Relaxed structures: TiPt3

In TiPt3, one Ti atom in 8 (site 2 of 2) was replaced by La or Lu. All runs used one cell of 32 atoms, in which the atoms and the lattice relaxed.

La substituting for Ti (site 2 of 2) in TiPt3 (P63/mmc), 1 in 8, relaxed in r2SCAN:
{"group": "P-6m2", "cell": {"a": 5.605, "c": 18.252}, "sites": [["La", "1a", 0, 0, 0], ["Pt", "3j", 0.0032, 0.5016, 0], ["Pt", "3k", 0.0003, 0.5001, 0.5], ["Pt", "6n", 0.1664, 0.3328, 0.3775], ["Pt", "6n", 0.1712, 0.3423, 0.1342], ["Pt", "6n", 0.3343, 0.1672, 0.2548], ["Ti", "1b", 0, 0, 0.5], ["Ti", "2h", "1/3", "2/3", 0.2532], ["Ti", "2i", "2/3", "1/3", 0.1251], ["Ti", "2i", "2/3", "1/3", 0.3762]]}

La substituting for Ti (site 2 of 2) in TiPt3 (P63/mmc), 1 in 8, relaxed in PBEsol:
{"group": "P-6m2", "cell": {"a": 5.571, "c": 18.136}, "sites": [["La", "1a", 0, 0, 0], ["Pt", "3j", 0.0036, 0.5018, 0], ["Pt", "3k", 0.0006, 0.5003, 0.5], ["Pt", "6n", 0.1664, 0.3329, 0.3772], ["Pt", "6n", 0.1708, 0.3416, 0.1335], ["Pt", "6n", 0.334, 0.167, 0.2544], ["Ti", "1b", 0, 0, 0.5], ["Ti", "2h", "1/3", "2/3", 0.2528], ["Ti", "2i", "2/3", "1/3", 0.125], ["Ti", "2i", "2/3", "1/3", 0.3761]]}

La substituting for Ti (site 2 of 2) in TiPt3 (P63/mmc), 1 in 8, relaxed in HSE06:
{"group": "P-6m2", "cell": {"a": 5.593, "c": 18.153}, "sites": [["La", "1a", 0, 0, 0], ["Pt", "3j", 0.0035, 0.5018, 0], ["Pt", "3k", 0, 0.5, 0.5], ["Pt", "6n", 0.1665, 0.3329, 0.3773], ["Pt", "6n", 0.171, 0.342, 0.1336], ["Pt", "6n", 0.3345, 0.1673, 0.2545], ["Ti", "1b", 0, 0, 0.5], ["Ti", "2h", "1/3", "2/3", 0.2526], ["Ti", "2i", "2/3", "1/3", 0.1259], ["Ti", "2i", "2/3", "1/3", 0.3763]]}

Lu substituting for Ti (site 2 of 2) in TiPt3 (P63/mmc), 1 in 8, relaxed in r2SCAN:
{"group": "P-6m2", "cell": {"a": 5.577, "c": 18.133}, "sites": [["Lu", "1a", 0, 0, 0], ["Pt", "3j", 0.0024, 0.5012, 0], ["Pt", "3k", 0.0005, 0.5002, 0.5], ["Pt", "6n", 0.1665, 0.3331, 0.3762], ["Pt", "6n", 0.1694, 0.3388, 0.1296], ["Pt", "6n", 0.3335, 0.1667, 0.2522], ["Ti", "1b", 0, 0, 0.5], ["Ti", "2h", "1/3", "2/3", 0.2506], ["Ti", "2i", "2/3", "1/3", 0.1236], ["Ti", "2i", "2/3", "1/3", 0.3752]]}

Lu substituting for Ti (site 2 of 2) in TiPt3 (P63/mmc), 1 in 8, relaxed in PBEsol:
{"group": "P-6m2", "cell": {"a": 5.545, "c": 18.034}, "sites": [["Lu", "1a", 0, 0, 0], ["Pt", "3j", 0.0025, 0.5013, 0], ["Pt", "3k", 0.0007, 0.5003, 0.5], ["Pt", "6n", 0.1666, 0.3331, 0.3761], ["Pt", "6n", 0.1693, 0.3387, 0.1294], ["Pt", "6n", 0.3332, 0.1666, 0.2521], ["Ti", "1b", 0, 0, 0.5], ["Ti", "2h", "1/3", "2/3", 0.2506], ["Ti", "2i", "2/3", "1/3", 0.1238], ["Ti", "2i", "2/3", "1/3", 0.3753]]}

Lu substituting for Ti (site 2 of 2) in TiPt3 (P63/mmc), 1 in 8, relaxed in HSE06:
{"group": "P-6m2", "cell": {"a": 5.564, "c": 18.064}, "sites": [["Lu", "1a", 0, 0, 0], ["Pt", "3j", 0.0026, 0.5013, 0], ["Pt", "3k", 0.0005, 0.5002, 0.5], ["Pt", "6n", 0.1665, 0.3331, 0.3762], ["Pt", "6n", 0.1695, 0.339, 0.1298], ["Pt", "6n", 0.3335, 0.1667, 0.2524], ["Ti", "1b", 0, 0, 0.5], ["Ti", "2h", "1/3", "2/3", 0.2503], ["Ti", "2i", "2/3", "1/3", 0.1237], ["Ti", "2i", "2/3", "1/3", 0.3752]]}
